Relaxed structures: InAlSb2

In InAlSb2, one Al atom in 7 was replaced by Ge, Hg or Pb. All runs used one cell of 28 atoms, in which the atoms and the lattice relaxed.

Ge substituting for Al in InAlSb2 (R3m), 1 in 7, relaxed in PBEsol (VASP):
{"group": "R3", "cell": {"a": 11.911, "c": 21.991}, "sites": [["Al", "9b", 0.0453, 0.8086, 0.6663], ["Al", "9b", 0.1441, 0.4301, 0.9996], ["Ge", "3a", 0, 0, 0.9991], ["In", "3a", 0, 0, 0.5007], ["In", "9b", 0.0485, 0.8086, 0.1669], ["In", "9b", 0.1434, 0.429, 0.5007], ["Sb", "3a", 0, 0, 0.1213], ["Sb", "3a", 0, 0, 0.6291], ["Sb", "9b", 0.0475, 0.8101, 0.2955], ["Sb", "9b", 0.0477, 0.8098, 0.7875], ["Sb", "9b", 0.1403, 0.425, 0.6293], ["Sb", "9b", 0.1424, 0.4292, 0.1208]]}

Hg substituting for Al in InAlSb2 (R3m), 1 in 7, relaxed in PBEsol (VASP):
{"group": "R3", "cell": {"a": 11.851, "c": 22.097}, "sites": [["Al", "9b", 0.0436, 0.2367, 0.6685], ["Al", "9b", 0.1445, 0.7148, 0.0003], ["Hg", "3a", 0, 0, 0.003], ["In", "3a", 0, 0, 0.499], ["In", "9b", 0.049, 0.2417, 0.1653], ["In", "9b", 0.1432, 0.7131, 0.4973], ["Sb", "3a", 0, 0, 0.3711], ["Sb", "3a", 0, 0, 0.8775], ["Sb", "9b", 0.0497, 0.2457, 0.0387], ["Sb", "9b", 0.0505, 0.2391, 0.5474], ["Sb", "9b", 0.1392, 0.7106, 0.37], ["Sb", "9b", 0.1439, 0.7149, 0.879]]}

Pb substituting for Al in InAlSb2 (R3m), 1 in 7, spin-polarized, relaxed in PBEsol (VASP):
{"group": "R3", "cell": {"a": 11.983, "c": 22.107}, "sites": [["Al", "9b", 0.0425, 0.8098, 0.6674], ["Al", "9b", 0.1436, 0.4342, 0.9987], ["In", "3a", 0, 0, 0.5003], ["In", "9b", 0.0491, 0.8067, 0.1684], ["In", "9b", 0.1413, 0.4251, 0.4991], ["Pb", "3a", 0, 0, 0.9978], ["Sb", "3a", 0, 0, 0.1299], ["Sb", "3a", 0, 0, 0.6289], ["Sb", "9b", 0.044, 0.8063, 0.2963], ["Sb", "9b", 0.0487, 0.8108, 0.7885], ["Sb", "9b", 0.1263, 0.4059, 0.6264], ["Sb", "9b", 0.1446, 0.4295, 0.1195]]}
